Hf8TeSeS2 (Imm2)

This crystal was built from Hf4SeS (P-6m2) by replacing 50% of the Se by Te in an ordered pattern.

Method
The DFT code relaxed the cell in r2SCAN, with the DFT code's soft PAW datasets, plane waves to 500 eV, Gaussian smearing of 0.1 eV. A copy was also relaxed with PBEsol and the machine-learned potential SevenNet-l3i5.

Computing times, on virtual CPUs of a shared AMD EPYC server
Method | k-points | One run
r2SCAN | 9×9×9 | 5 min on 4 CPUs
PBEsol | 9×9×9 | 3 min on 2 CPUs
r2SCAN+SOC | 9×9×9 | 3.3 min on 16 CPUs
SevenNet-l3i5 | n/a | under 1 s on 1 CPU
One run is the wall time to compute the 12-atom cell from scratch, at fixed geometry with those k-points, plus any analysis of its bands, orbitals and charges, which differs between methods.

The formation energy's elemental references include the S8 molecule. The density of states is a broadened average over interpolated bands, and can be 20% or more from the value at the Fermi level itself.

Structure
The crystal is orthorhombic (Imm2). Its primitive cell in fractional coordinates:
a, b, c = 3.436, 5.959, 12.645 Å; α, β, γ = 76.37°, 97.81°, 90°
S 0.2498 0.4167 0.4995
S 0.7502 0.9162 0.5005
Te 0 0.6649 0
Se 0.5 0.1678 0
Hf 0.0819 0.9266 0.1637
Hf 0.584 0.4083 0.1681
Hf 0.416 0.5763 0.8319
Hf 0.9182 0.0903 0.8363
Hf 0.6771 0.6568 0.3542
Hf 0.1784 0.1541 0.3568
Hf 0.8216 0.5108 0.6432
Hf 0.3229 0.0111 0.6458

Properties
Property | Method and value
Formation energy (eV/atom) | r2SCAN gives −0.923, PBEsol gives −0.868, SevenNet-l3i5 gives −0.806
Volume per atom (Å³) | r2SCAN gives 20.76, PBEsol gives 20.16, SevenNet-l3i5 gives 21.00
Bulk modulus (GPa) | PBEsol gives 129, SevenNet-l3i5 gives 110
Density of states within 0.4 eV of E_F (states/eV per atom) | r2SCAN gives 0.41, PBEsol gives 0.44

It has no band gap in r2SCAN, and the states at the Fermi level are mainly Hf d.

Stability
At 0 K, r2SCAN finds no imaginary vibration at the zone centre. Its r2SCAN energy of mixing from Hf4SeS and Hf4TeS in the P-6m2 structure is +13 meV/atom.